Trigonal YCrSeO6 from first principles

The starting structure is that of YCrTeO6 (P-31c), with Te replaced by Se.

Method
VASP relaxed the atoms and the lattice in PBE+U, with PBE PAW potentials (O, Cr_pv, Se, Y_sv), a 520 eV cutoff, Gaussian smearing of 0.05 eV, U = 3.7 eV on Cr d and 5×5×3 k-points along the computed cell's own vectors. r2SCAN was run once at that geometry, with no U, from the same starting spins. Its potential for Cr has the 3p shell in the core. The spins are collinear and spin–orbit coupling is left out, so no moment has an orbital part. An atom's moment is the part within a sphere round it, so the atoms' moments needn't add up to the cell's. In a test, such moments on V to Ni lay typically 0.2 to 0.4 μB from measured ordered moments. In a test, a search of spin orders like the one below ended with antiparallel spins for three in four known antiferromagnets, and with parallel ones for seven in eight ferromagnets.

Computing times, on virtual CPUs of a shared server
Method | k-points | Work | Runs | Total CPU time
PBE+U (VASP) | 5×5×3 | 1 cell of 18 atoms, relaxed | 3 | 15 min
r2SCAN (VASP) | 5×5×3 | 1 cell of 18 atoms, fixed geometry | 1 | 14 min
A total includes any relaxation, mostly from another method's geometry, and further runs for band edges, spin states, other properties or references, whose cells and meshes can differ.

The PBE+U formation energy is against the pure elements, each relaxed by the same method but with no U on Cr. It includes the fitted corrections of Wang et al. (2021) that the Materials Project uses: −0.687 eV for each O and −1.999 eV for each Cr. In a test on known compounds, such values lay typically 0.05 eV per atom from measured enthalpies, and over 0.18 in one case of ten. It doesn't show whether the crystal is stable against other compounds.

Structure
The crystal is trigonal (P-31c). Its 18-atom cell in fractional coordinates:
a, b, c = 5.039, 5.039, 9.701 Å; α, β, γ = 90°, 90°, 120°
O 0.6475 0.6224 0.3575
O 0.9749 0.3525 0.3575
O 0.3776 0.0251 0.3575
O 0.3525 0.3776 0.6425
O 0.0251 0.6475 0.6425
O 0.6224 0.9749 0.6425
O 0.3776 0.3525 0.1425
O 0.9749 0.6224 0.1425
O 0.6475 0.0251 0.1425
O 0.6224 0.6475 0.8575
O 0.0251 0.3776 0.8575
O 0.3525 0.9749 0.8575
Cr 0.3333 0.6667 0.25
Cr 0.6667 0.3333 0.75
Se 0.3333 0.6667 0.75
Se 0.6667 0.3333 0.25
Y 0 0 0.5
Y 0 0 0

Spin moments in μB, in the same order of atoms:
PBE+U: −0.01 −0.01 −0.01 −0.01 −0.01 −0.01 −0.01 −0.01 −0.01 −0.01 −0.01 −0.01 2.89 2.89 0.03 0.03 0.01 0.01
r2SCAN: 0.01 0.01 0.01 0.01 0.01 0.01 0.01 0.01 0.01 0.01 0.01 0.01 2.80 2.80 0.04 0.04 0.01 0.01

Results
Property | Method and value
Net spin moment of the 18-atom cell | PBE+U gives 6.00 μB, r2SCAN gives 6.00 μB
Formation energy | PBE+U gives −2.322 eV/atom
Volume | PBE+U gives 11.85 Å³ per atom

In PBE+U the state given has parallel spins, and a gap at the computed k-points. Its spins started with sizes of 4 μB on Cr. The crystal was first relaxed from a start with parallel spins, and one other pattern of signs was then tried at that geometry. The first state is the one given. The other had antiparallel spins that cancel, and lay within 1 meV per atom of Cr of it, above or below. So small a difference leaves the true order open. The relaxation kept the symmetry of the atoms and their starting spins. Any distortions of under 0.02 Å were then averaged out.